Relaxed structures: La2Pt2In

In La2Pt2In, one In atom in 6 was replaced by Al, Ga or Pb. All runs used one cell of 30 atoms, in which the atoms and the lattice relaxed.

Al substituting for In in La2Pt2In (P4/mbm), 1 in 6, relaxed in r2SCAN (VASP):
{"group": "P4/m", "cell": {"a": 7.907, "c": 11.818}, "sites": [["Al", "1a", 0, 0, 0], ["In", "1c", 0.5, 0.5, 0], ["In", "2g", 0, 0, 0.3329], ["In", "2h", 0.5, 0.5, 0.3323], ["La", "4k", 0.1739, 0.6734, 0.5], ["La", "8l", 0.1723, 0.6754, 0.1662], ["Pt", "4j", 0.1212, 0.3559, 0], ["Pt", "8l", 0.131, 0.3695, 0.3333]]}

Al substituting for In in La2Pt2In (P4/mbm), 1 in 6, relaxed in PBEsol (VASP):
{"group": "P4/m", "cell": {"a": 7.79, "c": 11.724}, "sites": [["Al", "1a", 0, 0, 0], ["In", "1c", 0.5, 0.5, 0], ["In", "2g", 0, 0, 0.3327], ["In", "2h", 0.5, 0.5, 0.3321], ["La", "4k", 0.1728, 0.6728, 0.5], ["La", "8l", 0.1713, 0.6744, 0.1661], ["Pt", "4j", 0.123, 0.3581, 0], ["Pt", "8l", 0.1309, 0.3696, 0.3332]]}

Ga substituting for In in La2Pt2In (P4/mbm), 1 in 6, relaxed in r2SCAN (VASP):
{"group": "P4/m", "cell": {"a": 7.924, "c": 11.761}, "sites": [["Ga", "1a", 0, 0, 0], ["In", "1c", 0.5, 0.5, 0], ["In", "2g", 0, 0, 0.339], ["In", "2h", 0.5, 0.5, 0.3276], ["La", "4k", 0.1756, 0.6716, 0.5], ["La", "8l", 0.1698, 0.6789, 0.1652], ["Pt", "4j", 0.1302, 0.3692, 0], ["Pt", "8l", 0.1308, 0.37, 0.3328]]}

Ga substituting for In in La2Pt2In (P4/mbm), 1 in 6, relaxed in PBEsol (VASP):
{"group": "P4/m", "cell": {"a": 7.805, "c": 11.671}, "sites": [["Ga", "1a", 0, 0, 0], ["In", "1c", 0.5, 0.5, 0], ["In", "2g", 0, 0, 0.3381], ["In", "2h", 0.5, 0.5, 0.3282], ["La", "4k", 0.1745, 0.6709, 0.5], ["La", "8l", 0.1692, 0.6774, 0.1654], ["Pt", "4j", 0.1295, 0.3681, 0], ["Pt", "8l", 0.1308, 0.37, 0.3328]]}

Pb substituting for In in La2Pt2In (P4/mbm), 1 in 6, relaxed in r2SCAN (VASP):
{"group": "P4/m", "cell": {"a": 7.969, "c": 11.742}, "sites": [["In", "1c", 0.5, 0.5, 0], ["In", "2g", 0, 0, 0.3411], ["In", "2h", 0.5, 0.5, 0.3311], ["La", "4k", 0.1755, 0.6716, 0.5], ["La", "8l", 0.1732, 0.6739, 0.1669], ["Pb", "1a", 0, 0, 0], ["Pt", "4j", 0.1362, 0.3792, 0], ["Pt", "8l", 0.1299, 0.3688, 0.3333]]}

Pb substituting for In in La2Pt2In (P4/mbm), 1 in 6, relaxed in PBEsol (VASP):
{"group": "P4/m", "cell": {"a": 7.856, "c": 11.633}, "sites": [["In", "1c", 0.5, 0.5, 0], ["In", "2g", 0, 0, 0.3403], ["In", "2h", 0.5, 0.5, 0.3313], ["La", "4k", 0.1745, 0.671, 0.5], ["La", "8l", 0.1725, 0.673, 0.1669], ["Pb", "1a", 0, 0, 0], ["Pt", "4j", 0.1349, 0.3774, 0], ["Pt", "8l", 0.13, 0.3692, 0.3334]]}
